Relaxed structures: ScBiO4

In ScBiO4, every Bi atom was replaced by P, As or Sb. Each began in the structure of ScBiO4, and the atoms and the lattice relaxed within its symmetry.

ScBiO4 (Cmmm), relaxed in r2SCAN (our DFT code):
{"group": "Cmmm", "cell": {"a": 6.735, "b": 6.992, "c": 3.282}, "sites": [["Bi", "2a", 0, 0, 0], ["O", "4g", 0.1941, 0.5, 0], ["O", "4j", 0, 0.1952, 0.5], ["Sc", "2c", 0, 0.5, 0.5]]}

ScBiO4 (Cmmm), relaxed in vdW-DF3-opt2 (Quantum ESPRESSO):
{"group": "Cmmm", "cell": {"a": 6.765, "b": 7.017, "c": 3.307}, "sites": [["Bi", "2a", 0, 0, 0], ["O", "4g", 0.1917, 0.5, 0], ["O", "4j", 0, 0.1971, 0.5], ["Sc", "2c", 0, 0.5, 0.5]]}

ScBiO4 (Cmmm), relaxed in LDA (CP2K):
{"group": "Cmmm", "cell": {"a": 6.69, "b": 6.929, "c": 3.276}, "sites": [["Bi", "2a", 0, 0, 0], ["O", "4g", 0.1897, 0.5, 0], ["O", "4j", 0, 0.1978, 0.5], ["Sc", "2c", 0, 0.5, 0.5]]}

ScPO4 (Cmmm), unstable to distortion according to a learned potential, relaxed in PBEsol (our DFT code):
{"group": "Cmmm", "cell": {"a": 6.211, "b": 6.58, "c": 2.794}, "sites": [["O", "4g", 0.2341, 0.5, 0], ["O", "4j", 0, 0.1735, 0.5], ["P", "2a", 0, 0, 0], ["Sc", "2c", 0, 0.5, 0.5]]}

ScPO4 (Cmmm), unstable to distortion according to a learned potential, relaxed in vdW-DF3-opt2 (Quantum ESPRESSO):
{"group": "Cmmm", "cell": {"a": 6.229, "b": 6.599, "c": 2.82}, "sites": [["O", "4g", 0.2337, 0.5, 0], ["O", "4j", 0, 0.1743, 0.5], ["P", "2a", 0, 0, 0], ["Sc", "2c", 0, 0.5, 0.5]]}

ScPO4 (Cmmm), unstable to distortion according to a learned potential, relaxed in LDA (CP2K):
{"group": "Cmmm", "cell": {"a": 6.168, "b": 6.51, "c": 2.779}, "sites": [["O", "4g", 0.2337, 0.5, 0], ["O", "4j", 0, 0.174, 0.5], ["P", "2a", 0, 0, 0], ["Sc", "2c", 0, 0.5, 0.5]]}

ScAsO4 (Cmmm), relaxed in r2SCAN (our DFT code):
{"group": "Cmmm", "cell": {"a": 6.373, "b": 6.733, "c": 2.951}, "sites": [["As", "2a", 0, 0, 0], ["O", "4g", 0.2205, 0.5, 0], ["O", "4j", 0, 0.1795, 0.5], ["Sc", "2c", 0, 0.5, 0.5]]}

ScAsO4 (Cmmm), relaxed in PBEsol (our DFT code):
{"group": "Cmmm", "cell": {"a": 6.377, "b": 6.732, "c": 2.952}, "sites": [["As", "2a", 0, 0, 0], ["O", "4g", 0.2188, 0.5, 0], ["O", "4j", 0, 0.1805, 0.5], ["Sc", "2c", 0, 0.5, 0.5]]}

ScAsO4 (Cmmm), relaxed in vdW-DF3-opt2 (Quantum ESPRESSO):
{"group": "Cmmm", "cell": {"a": 6.426, "b": 6.771, "c": 2.992}, "sites": [["As", "2a", 0, 0, 0], ["O", "4g", 0.2164, 0.5, 0], ["O", "4j", 0, 0.182, 0.5], ["Sc", "2c", 0, 0.5, 0.5]]}

ScAsO4 (Cmmm), relaxed in LDA (CP2K):
{"group": "Cmmm", "cell": {"a": 6.337, "b": 6.667, "c": 2.944}, "sites": [["As", "2a", 0, 0, 0], ["O", "4g", 0.2172, 0.5, 0], ["O", "4j", 0, 0.1819, 0.5], ["Sc", "2c", 0, 0.5, 0.5]]}

ScSbO4 (Cmmm), relaxed in r2SCAN (our DFT code):
{"group": "Cmmm", "cell": {"a": 6.598, "b": 6.879, "c": 3.136}, "sites": [["O", "4g", 0.205, 0.5, 0], ["O", "4j", 0, 0.1871, 0.5], ["Sb", "2a", 0, 0, 0], ["Sc", "2c", 0, 0.5, 0.5]]}

ScSbO4 (Cmmm), relaxed in vdW-DF3-opt2 (Quantum ESPRESSO):
{"group": "Cmmm", "cell": {"a": 6.627, "b": 6.904, "c": 3.165}, "sites": [["O", "4g", 0.2026, 0.5, 0], ["O", "4j", 0, 0.1892, 0.5], ["Sb", "2a", 0, 0, 0], ["Sc", "2c", 0, 0.5, 0.5]]}

ScSbO4 (Cmmm), relaxed in LDA (CP2K):
{"group": "Cmmm", "cell": {"a": 6.559, "b": 6.823, "c": 3.144}, "sites": [["O", "4g", 0.2004, 0.5, 0], ["O", "4j", 0, 0.1904, 0.5], ["Sb", "2a", 0, 0, 0], ["Sc", "2c", 0, 0.5, 0.5]]}

ScSbO4 (Cmmm), held on the lattice of ScBiO4, relaxed in r2SCAN (our DFT code):
{"group": "Cmmm", "cell": {"a": 6.736, "b": 6.992, "c": 3.282}, "sites": [["O", "4g", 0.2048, 0.5, 0], ["O", "4j", 0, 0.1844, 0.5], ["Sb", "2a", 0, 0, 0], ["Sc", "2c", 0, 0.5, 0.5]]}

ScSbO4 (Cmmm), held on the lattice of ScBiO4, relaxed in PBEsol (our DFT code):
{"group": "Cmmm", "cell": {"a": 6.729, "b": 6.991, "c": 3.28}, "sites": [["O", "4g", 0.2027, 0.5, 0], ["O", "4j", 0, 0.1857, 0.5], ["Sb", "2a", 0, 0, 0], ["Sc", "2c", 0, 0.5, 0.5]]}

ScSbO4 (Cmmm), held on the lattice of ScBiO4, relaxed in vdW-DF3-opt2 (Quantum ESPRESSO):
{"group": "Cmmm", "cell": {"a": 6.765, "b": 7.017, "c": 3.307}, "sites": [["O", "4g", 0.202, 0.5, 0], ["O", "4j", 0, 0.1868, 0.5], ["Sb", "2a", 0, 0, 0], ["Sc", "2c", 0, 0.5, 0.5]]}

ScSbO4 (Cmmm), held on the lattice of ScBiO4, relaxed in LDA (CP2K):
{"group": "Cmmm", "cell": {"a": 6.69, "b": 6.929, "c": 3.277}, "sites": [["O", "4g", 0.1995, 0.5, 0], ["O", "4j", 0, 0.1882, 0.5], ["Sb", "2a", 0, 0, 0], ["Sc", "2c", 0, 0.5, 0.5]]}
